Relaxed structures: Pb3SnSe2Te2

Films of Pb3SnSe2Te2 with (010) faces were cut to different thicknesses. Each has the bulk's composition, and bare surfaces. Indices refer to the conventional cell of the ordered crystal (Cm). The in-plane lattice was held at the bulk's, and all atoms relaxed.

Pb3SnSe2Te2 (Cm), relaxed in HSE06:
{"group": "Cm", "cell": {"a": 14.826, "b": 4.455, "c": 7.743, "beta": 99.56}, "sites": [["Pb", "2a", 0.1202, 0, 0.4037], ["Pb", "2a", 0.3732, 0.5, 0.631], ["Pb", "2a", 0.3812, 0, 0.1374], ["Se", "2a", 0.2505, 0, 0.7444], ["Se", "2a", 0.4914, 0, 0.491], ["Sn", "2a", 0.1342, 0.5, 0.8681], ["Te", "2a", 0.008, 0, 0.9888], ["Te", "2a", 0.2412, 0.5, 0.2356]]}

The (010) surface of Pb3SnSe2Te2 (Cm), 4.4 Å film, relaxed in HSE06:
16
Lattice="7.7441 0.0119 0 -2.5037 14.6127 0 0 0 15.2036" pbc="T T F"
Te -1.141 7.143 6.421
Pb 1.303 9.16 6.44
Te 4.012 11.112 6.414
Pb 3.738 5.385 6.674
Sn -1.183 12.813 6.651
Pb 6.394 1.732 6.88
Se 3.908 0.161 6.951
Se 1.311 3.681 6.963
Se 0.059 10.988 8.241
Se 2.656 7.467 8.253
Pb 5.142 9.039 8.324
Pb 2.487 12.691 8.53
Sn 0.069 5.506 8.553
Pb 2.555 1.854 8.764
Te 5.263 3.805 8.789
Te -2.393 14.449 8.783

The (010) surface of Pb3SnSe2Te2 (Cm), 4.4 Å film, relaxed in PBEsol:
16
Lattice="7.6076 -0.0004 0 -2.4826 14.4419 0 0 0 15.2036" pbc="T T F"
Te -1.183 7.028 6.296
Te 3.879 10.972 6.322
Pb 1.293 9.08 6.491
Pb 3.725 5.325 6.707
Sn -1.127 12.717 6.759
Se 3.784 0.103 6.898
Se 1.227 3.574 6.866
Pb 6.34 1.747 6.98
Pb 5.098 8.968 8.224
Se 2.543 7.324 8.306
Se -0.015 10.795 8.338
Sn 0.115 5.496 8.445
Pb 2.483 12.546 8.497
Pb 2.535 1.859 8.712
Te 5.12 3.751 8.881
Te -2.425 14.249 8.908

The (010) surface of Pb3SnSe2Te2 (Cm), 4.4 Å film, relaxed in r2SCAN:
16
Lattice="7.7519 0.0265 0 -2.4787 14.6604 0 0 0 15.2036" pbc="T T F"
Te -1.117 7.174 6.441
Pb 1.315 9.195 6.42
Te 4.042 11.162 6.442
Pb 3.739 5.409 6.647
Sn -1.168 12.844 6.628
Pb 6.395 1.739 6.849
Se 3.919 0.175 6.969
Se 1.33 3.705 6.974
Se 2.68 7.505 8.235
Se 0.091 11.035 8.229
Pb 5.156 9.069 8.354
Sn 0.072 5.514 8.575
Pb 2.5 12.74 8.557
Pb 2.555 1.865 8.784
Te 5.281 3.832 8.761
Te -2.357 14.505 8.763

The (010) surface of Pb3SnSe2Te2 (Cm), 6.6 Å film, relaxed in HSE06:
24
Lattice="7.7441 0.0119 0 -2.5037 14.6127 0 0 0 17.4072" pbc="T T F"
Te 4.103 11.107 6.428
Pb 6.206 1.626 6.521
Te -1.048 7.33 6.463
Se 4.027 0.172 6.629
Pb 3.584 5.39 6.607
Se 1.449 3.849 6.701
Pb 1.167 9.061 6.69
Sn -1.333 12.536 6.663
Pb 2.672 1.913 8.704
Te 5.329 3.764 8.704
Sn 0.194 5.475 8.704
Se 2.637 7.342 8.704
Pb 5.2 9.064 8.704
Se 0.026 10.976 8.704
Pb 2.564 12.899 8.704
Te -2.409 14.594 8.704
Se 1.449 3.849 10.706
Pb 1.167 9.061 10.717
Sn -1.333 12.536 10.744
Se 4.027 0.172 10.778
Pb 3.584 5.39 10.8
Pb 6.206 1.626 10.887
Te -1.048 7.33 10.944
Te 4.103 11.107 10.98

The (010) surface of Pb3SnSe2Te2 (Cm), 6.6 Å film, relaxed in PBEsol:
24
Lattice="7.6076 -0.0004 0 -2.4826 14.4419 0 0 0 17.4072" pbc="T T F"
Te 4.005 10.96 6.448
Pb 6.101 1.614 6.535
Te -1.054 7.22 6.502
Se 3.905 0.14 6.643
Pb 3.543 5.326 6.608
Se 1.363 3.797 6.727
Pb 1.184 8.973 6.696
Sn -1.271 12.418 6.685
Pb 2.601 1.89 8.704
Te 5.227 3.712 8.704
Sn 0.17 5.421 8.704
Se 2.584 7.238 8.704
Pb 5.084 8.951 8.704
Se 0.023 10.827 8.704
Pb 2.489 12.716 8.704
Te -2.401 14.426 8.704
Se 1.363 3.797 10.68
Pb 1.184 8.973 10.712
Sn -1.271 12.418 10.722
Se 3.905 0.14 10.764
Pb 3.543 5.326 10.799
Pb 6.101 1.614 10.872
Te -1.054 7.22 10.905
Te 4.005 10.96 10.959

The (010) surface of Pb3SnSe2Te2 (Cm), 6.6 Å film, relaxed in r2SCAN:
24
Lattice="7.7519 0.0265 0 -2.4787 14.6604 0 0 0 17.4072" pbc="T T F"
Te 4.122 11.158 6.425
Pb 6.232 1.647 6.516
Te -1.035 7.356 6.462
Se 4.04 0.196 6.625
Pb 3.598 5.414 6.595
Se 1.45 3.871 6.705
Pb 1.187 9.099 6.688
Sn -1.309 12.566 6.651
Pb 2.675 1.919 8.704
Te 5.343 3.787 8.704
Sn 0.191 5.49 8.704
Se 2.657 7.364 8.704
Pb 5.202 9.096 8.704
Se 0.049 11.018 8.704
Pb 2.576 12.952 8.704
Te -2.372 14.632 8.704
Se 1.45 3.871 10.702
Pb 1.187 9.099 10.72
Se 4.04 0.196 10.782
Pb 3.598 5.414 10.812
Sn -1.309 12.566 10.756
Pb 6.232 1.647 10.892
Te -1.035 7.356 10.945
Te 4.122 11.158 10.983

The (010) surface of Pb3SnSe2Te2 (Cm), 8.8 Å film, relaxed in HSE06:
32
Lattice="7.7441 0.0119 0 -2.5037 14.6127 0 0 0 19.6108" pbc="T T F"
Te -1.104 7.168 6.32
Te 3.988 11.115 6.315
Pb 6.287 1.693 6.529
Se 3.889 0.174 6.623
Pb 3.705 5.439 6.575
Pb 1.296 9.124 6.587
Sn -1.24 12.676 6.622
Se 1.38 3.701 6.657
Pb 5.195 9.061 8.3
Sn 0.141 5.435 8.371
Se 2.695 7.401 8.395
Se 0.036 10.98 8.385
Pb 2.488 12.819 8.396
Pb 2.582 1.871 8.506
Te 5.312 3.754 8.56
Te -2.472 14.573 8.557
Te -1.22 7.267 11.054
Pb 1.33 9.178 11.105
Te 4.06 11.061 11.051
Se 3.947 0.095 11.215
Se 1.288 3.674 11.226
Pb 3.74 5.512 11.214
Sn -1.111 12.741 11.24
Pb 6.447 1.755 11.31
Pb 2.548 1.817 13.024
Sn 0.012 5.369 12.989
Se 2.637 7.48 12.988
Se 0.128 11.007 12.954
Pb 2.453 12.746 13.036
Pb 5.036 9 13.082
Te 5.24 3.809 13.296
Te -2.356 14.475 13.291

The (010) surface of Pb3SnSe2Te2 (Cm), 8.8 Å film, relaxed in PBEsol:
32
Lattice="7.6076 -0.0004 0 -2.4826 14.4419 0 0 0 19.6108" pbc="T T F"
Te -1.117 7.055 6.323
Te 3.868 10.991 6.317
Se 3.781 0.143 6.607
Pb 6.25 1.703 6.638
Se 1.308 3.599 6.643
Pb 3.684 5.389 6.686
Pb 1.28 9.047 6.751
Sn -1.187 12.572 6.756
Pb 5.098 8.968 8.302
Sn 0.164 5.359 8.396
Pb 2.415 12.688 8.425
Pb 2.546 1.841 8.52
Se 2.609 7.271 8.552
Se -0.032 10.844 8.578
Te 5.203 3.678 8.69
Te 5.128 14.384 8.71
Te 6.37 7.163 10.901
Te 3.962 10.899 10.921
Se 1.209 3.623 11.033
Se 3.85 0.05 11.059
Pb 1.305 9.062 11.091
Pb 3.657 5.467 11.185
Sn -1.077 12.58 11.215
Pb 6.34 1.747 11.309
Pb 2.521 1.826 12.86
Sn 0.054 5.351 12.854
Pb 2.442 12.61 12.925
Se 2.54 7.364 13.003
Pb 5.009 8.924 12.972
Se 0.067 10.82 12.967
Te 5.109 3.77 13.294
Te -2.358 14.276 13.287

The (010) surface of Pb3SnSe2Te2 (Cm), 8.8 Å film, relaxed in r2SCAN:
32
Lattice="7.7519 0.0265 0 -2.4787 14.6604 0 0 0 19.6108" pbc="T T F"
Te -1.085 7.197 6.319
Te 4.01 11.167 6.326
Pb 6.294 1.709 6.509
Se 3.896 0.193 6.636
Pb 3.711 5.469 6.568
Pb 1.317 9.155 6.583
Sn -1.225 12.7 6.609
Se 1.399 3.72 6.668
Pb 5.215 9.097 8.313
Sn 0.144 5.449 8.375
Se 2.72 7.437 8.405
Se 0.062 11.018 8.385
Pb 2.501 12.876 8.415
Pb 2.585 1.882 8.531
Te -2.44 14.622 8.543
Te 5.33 3.779 8.551
Te -1.201 7.292 11.068
Pb 1.346 9.212 11.08
Te 4.091 11.109 11.059
Se 3.959 0.107 11.205
Se 1.301 3.688 11.226
Pb 3.74 5.546 11.196
Sn -1.095 12.779 11.236
Pb 6.455 1.767 11.298
Se 0.159 11.05 12.943
Pb 2.556 1.825 13.028
Sn 0.014 5.37 13.002
Se 2.656 7.523 12.975
Pb 2.472 12.799 13.043
Pb 5.054 9.039 13.102
Te 5.249 3.836 13.285
Te -2.324 14.527 13.292

The (010) surface of Pb3SnSe2Te2 (Cm), 11.0 Å film, relaxed in HSE06:
40
Lattice="7.7441 0.0119 0 -2.5037 14.6127 0 0 0 21.8145" pbc="T T F"
Te 4.052 11.129 6.346
Te -1.056 7.241 6.372
Pb 6.231 1.63 6.511
Se 3.958 0.193 6.633
Pb 3.573 5.447 6.583
Sn -1.276 12.541 6.65
Se 1.418 3.765 6.695
Pb 1.219 9.085 6.697
Sn 0.158 5.463 8.522
Pb 5.2 9.059 8.485
Pb 2.528 12.873 8.542
Te 5.295 3.794 8.556
Se 2.638 7.387 8.591
Se 0.034 10.953 8.625
Te -2.403 14.544 8.603
Pb 2.629 1.913 8.652
Se 4.075 0.146 10.907
Pb 6.313 1.703 10.907
Se 1.463 3.79 10.907
Pb 3.638 5.44 10.907
Te -1.16 7.354 10.907
Pb 1.192 9.06 10.907
Te 4.074 11.063 10.907
Sn -1.294 12.565 10.907
Pb 2.629 1.913 13.162
Se 2.638 7.387 13.224
Se 0.034 10.953 13.19
Te -2.403 14.544 13.211
Te 5.295 3.794 13.258
Sn 0.158 5.463 13.293
Pb 5.2 9.059 13.329
Pb 2.528 12.873 13.273
Se 1.418 3.765 15.12
Pb 1.219 9.085 15.118
Se 3.958 0.193 15.181
Pb 3.573 5.447 15.231
Sn -1.276 12.541 15.164
Pb 6.231 1.63 15.304
Te -1.056 7.241 15.443
Te 4.052 11.129 15.468

The (010) surface of Pb3SnSe2Te2 (Cm), 11.0 Å film, relaxed in PBEsol:
40
Lattice="7.6076 -0.0004 0 -2.4826 14.4419 0 0 0 21.8145" pbc="T T F"
Te -1.073 7.135 6.423
Te 3.957 10.984 6.385
Pb 6.154 1.628 6.573
Pb 3.521 5.393 6.622
Se 3.85 0.179 6.678
Se 1.348 3.693 6.745
Pb 1.211 8.993 6.736
Sn -1.212 12.421 6.696
Pb 5.097 8.953 8.519
Te 5.187 3.744 8.615
Sn 0.152 5.401 8.597
Se 2.575 7.289 8.646
Pb 2.457 12.701 8.585
Pb 2.57 1.881 8.698
Se 0.02 10.812 8.682
Te -2.389 14.361 8.656
Se 3.947 0.097 10.907
Pb 6.215 1.688 10.907
Se 1.343 3.741 10.907
Pb 3.58 5.394 10.907
Te -1.17 7.237 10.907
Pb 1.212 8.963 10.907
Te 3.969 10.917 10.907
Sn -1.224 12.441 10.907
Pb 2.57 1.881 13.117
Se 0.02 10.812 13.133
Te 5.187 3.744 13.2
Sn 0.152 5.401 13.218
Se 2.575 7.289 13.168
Pb 2.457 12.701 13.23
Te -2.389 14.361 13.158
Pb 5.097 8.953 13.296
Se 3.85 0.179 15.136
Se 1.348 3.693 15.069
Pb 1.211 8.993 15.079
Sn -1.212 12.421 15.118
Pb 6.154 1.628 15.241
Pb 3.521 5.393 15.192
Te -1.073 7.135 15.392
Te 3.957 10.984 15.43

The (010) surface of Pb3SnSe2Te2 (Cm), 11.0 Å film, relaxed in r2SCAN:
40
Lattice="7.7519 0.0265 0 -2.4787 14.6604 0 0 0 21.8145" pbc="T T F"
Te 4.073 11.18 6.337
Te -1.041 7.268 6.361
Pb 6.253 1.651 6.498
Se 3.969 0.219 6.631
Pb 3.583 5.475 6.572
Sn -1.253 12.568 6.632
Se 1.427 3.784 6.7
Pb 1.237 9.119 6.687
Sn 0.156 5.477 8.524
Pb 5.209 9.092 8.479
Pb 2.542 12.926 8.541
Te 5.31 3.816 8.554
Se 2.656 7.417 8.59
Se 0.056 10.992 8.622
Te -2.368 14.586 8.594
Pb 2.634 1.919 8.655
Se 4.094 0.163 10.907
Pb 6.344 1.72 10.907
Se 1.462 3.818 10.907
Pb 3.65 5.471 10.907
Te -1.149 7.385 10.907
Pb 1.214 9.097 10.907
Te 4.095 11.112 10.907
Sn -1.272 12.598 10.907
Pb 2.634 1.919 13.159
Se 2.656 7.417 13.224
Se 0.056 10.992 13.193
Te -2.368 14.586 13.22
Te 5.31 3.816 13.26
Sn 0.156 5.477 13.291
Pb 5.209 9.092 13.336
Pb 2.542 12.926 13.274
Se 1.427 3.784 15.115
Pb 1.237 9.119 15.128
Se 3.969 0.219 15.183
Pb 3.583 5.475 15.242
Sn -1.253 12.568 15.183
Pb 6.253 1.651 15.317
Te -1.041 7.268 15.454
Te 4.073 11.18 15.478
